Zr2TiSnO8 (Pmma)

Zr2TiSnO8 was built from TiO2 (P42/mnm) by making a 2 + 2 superlattice of Ti and Zr (110) planes, then replacing 50% of the Ti by Sn in an ordered pattern.

We optimised the atoms and lattice with plane-wave HSE06, keeping the symmetry. For comparison we relaxed it with r2SCAN and the machine-learned potential MACE-MPA-0.

Computing times, on virtual CPUs of a shared AMD EPYC server
Method | k-points | One run
HSE06 | 8×4×2 | 7 min on 8 CPUs
r2SCAN | 8×4×2 | 2.1 min on 2 CPUs
r2SCAN+rVV10 | 8×4×2 | 94 s on 1 CPU
DD-RSH-CAM | 4×2×1 | 4.8 min on 1 CPU
MACE-MPA-0 | n/a | under 1 s on 1 CPU
One run is the wall time to compute the 24-atom cell from scratch, at fixed geometry with those k-points, plus any analysis of its bands, orbitals and charges, which differs between methods. One run of DD-RSH-CAM leaves out the run for its permittivity.

A machine-learned potential finds that this structure, once disturbed, distorts and gains at least 8 meV per atom.

Property | HSE06 | r2SCAN | MACE-MPA-0
Band gap (eV) | 3.63 | 2.37 | n/a
Formation energy (eV/atom) | −2.960 | −3.105 | −2.957
Volume per atom (Å³) | 11.99 | 12.10 | 12.54
Harmonic-mean electron mass (m_e) | n/a | 1.094 | n/a
Harmonic-mean hole mass (m_e) | n/a | 2.11 | n/a

In HSE06 the gap is direct in this ordered cell. The hybrid DD-RSH-CAM in a DFT program disagrees on the band gap, giving 4.91 eV.

At 0 K, PBEsol in a DFT program finds it unstable, with imaginary vibration at the zone centre (down to 221i cm⁻¹).

data_Zr2TiSnO8
_symmetry_space_group_name_H-M 'Pmma'
_symmetry_Int_Tables_number 51
_cell_length_a 6.759
_cell_length_b 3.164
_cell_length_c 13.451
_cell_angle_alpha 90
_cell_angle_beta 90
_cell_angle_gamma 90
loop_
_atom_site_label
_atom_site_fract_x
_atom_site_fract_y
_atom_site_fract_z
O1 0.25 0 0.5314
O2 0.25 0 0.0223
O3 0.25 0 0.2178
O4 0.25 0 0.7326
O5 0.0552 0.5 0.3727
O6 0.5647 0.5 0.1217
Zr1 0.25 0 0.375
Ti1 0.75 0 0.1222
Zr2 0.25 0.5 0.6325
Sn1 0.25 0.5 0.1201

Zr has 6 O at 2.06 to 2.11 Å; Ti has 6 O at 1.94 to 2.02 Å; Sn has 6 O at 2.06 to 2.13 Å.